Crystal record: Zn2SiS4 (Fd-3m)

This crystal was derived from Mg2SiO4 (Fd-3m) by replacing O by S, then replacing Mg by Zn.

The geometry is from r2SCAN (our DFT code, 500 eV cutoff) under symmetry constraints. Single-point runs followed with the hybrid HSE06 (VASP). Values from PBEsol (our DFT code) and the machine-learned potential PET-OMat-S follow a separate relaxation.

Computing times, on virtual CPUs of a shared AMD EPYC server
Method | k-points | One run
r2SCAN (our DFT code) | 4×4×4 | 20 s on 1 CPU
PBEsol (our DFT code) | 4×4×4 | 15 s on 1 CPU
r2SCAN (our DFT code, second run) | 4×4×4 | 16 s on 1 CPU
HSE06 (VASP) | 3×3×3 | not given
DD-PBE0 (VASP) | 3×3×3 | not given
PET-OMat-S | n/a | under 1 s on 1 CPU
One run is the wall time to compute the 14-atom cell from scratch, at fixed geometry with those k-points, plus any analysis of its bands, orbitals and charges, which differs between methods. One run of DD-PBE0 (VASP) leaves out the run for its permittivity.

The formation energy's elemental references include the S8 molecule.

Cubic, Fd-3m (No. 227, origin choice 1), with a = 9.993 Å
S 32e (0.125, 0.125, 0.375)
Zn 16c (0.125, 0.125, 0.125)
Si 8b (0, 0, 1/2)

Zn has 6 S at 2.50 Å; Si has 4 S at 2.17 Å.

Band gap (eV): r2SCAN gives 1.20, HSE06 gives 1.79, PBEsol gives 0.68
Formation energy (eV/atom): r2SCAN gives −0.664, PBEsol gives −0.553, PET-OMat-S gives −0.495
Volume per atom (Å³): r2SCAN gives 17.82, PBEsol gives 17.50, PET-OMat-S gives 18.26
Bulk modulus (GPa): PBEsol gives 95, PET-OMat-S gives 82
Harmonic-mean electron mass (m_e): r2SCAN gives 0.204, PBEsol gives 0.173
Harmonic-mean hole mass (m_e): r2SCAN gives 0.53, PBEsol gives 0.50
Shear modulus (GPa): PBEsol gives 37, PET-OMat-S gives 34
Debye temperature from elasticity (K): PBEsol gives 395, PET-OMat-S gives 381

In r2SCAN the gap is direct; the valence edge is mainly S p; the conduction edge is mainly Si s and S s.

At 0 K, r2SCAN finds no imaginary vibration at the zone centre.